Relaxed structures: CsKPdBr4

One point defect at a time was put into CsKPdBr4: K vacancy; Br vacancy; Pd vacancy. The perfect cell has 28 atoms. Its lattice was held, and the atoms relaxed.

A neutral K vacancy in CsKPdBr4 (Pmmm), 28-atom cell, spin-polarized, relaxed in PBE:
{"group": "Fmmm", "cell": {"a": 15.019, "b": 16.164, "c": 18.652}, "sites": [["Br", "32p", 0.1299, 0.1072, 0.1245], ["Br", "32p", 0.1365, 0.1068, 0.3699], ["Cs", "8e", 0.25, 0.25, 0], ["Cs", "8f", 0.25, 0.25, 0.25], ["K", "4a", 0, 0, 0], ["K", "8i", 0, 0, 0.2559], ["Pd", "16n", 0.2472, 0, 0.1277]]}

A neutral Br vacancy in CsKPdBr4 (Pmmm), 28-atom cell, spin-polarized, relaxed in PBE:
27
Lattice="-7.5094 8.082 0 -7.5094 -8.082 0 7.5094 0 9.3258" pbc="T T T"
Br -13.218 -1.87 0
Br -9.18 -1.684 0
Br -5.621 -1.69 0
Pd -7.406 0.046 0
Pd -14.791 0.074 0
Br -1.85 1.45 0
Br -9.187 1.759 0
Br -5.67 1.802 0
Br -13.011 1.93 0
Cs -7.559 -4.124 2.258
K -11.339 -0.008 2.257
K -3.862 0.114 2.419
Cs -7.457 4.02 2.367
Br -5.798 -1.74 4.644
Br -1.818 -1.746 4.597
Pd -0.056 -0.011 4.646
Br -9.328 1.726 4.641
Br 1.709 1.725 4.638
Br -9.327 -1.746 4.729
Br 1.712 -1.74 4.682
Pd -7.566 -0.011 4.68
Br -5.801 1.725 4.688
Br -1.819 1.726 4.684
K 3.647 0.114 6.906
Cs 0.053 4.02 6.959
Cs -0.049 -4.124 7.068
K -3.83 -0.008 7.069

A neutral Pd vacancy in CsKPdBr4 (Pmmm), 28-atom cell, spin-polarized, relaxed in PBE:
{"group": "Fmmm", "cell": {"a": 15.019, "b": 16.164, "c": 18.652}, "sites": [["Br", "16o", 0.0989, 0.1184, 0], ["Br", "16o", 0.1195, 0.1059, 0.5], ["Br", "32p", 0.1182, 0.1065, 0.2482], ["Cs", "16m", 0, 0.2427, 0.372], ["K", "16n", 0.2415, 0, 0.124], ["Pd", "4b", 0, 0, 0.5], ["Pd", "8i", 0, 0, 0.2484]]}
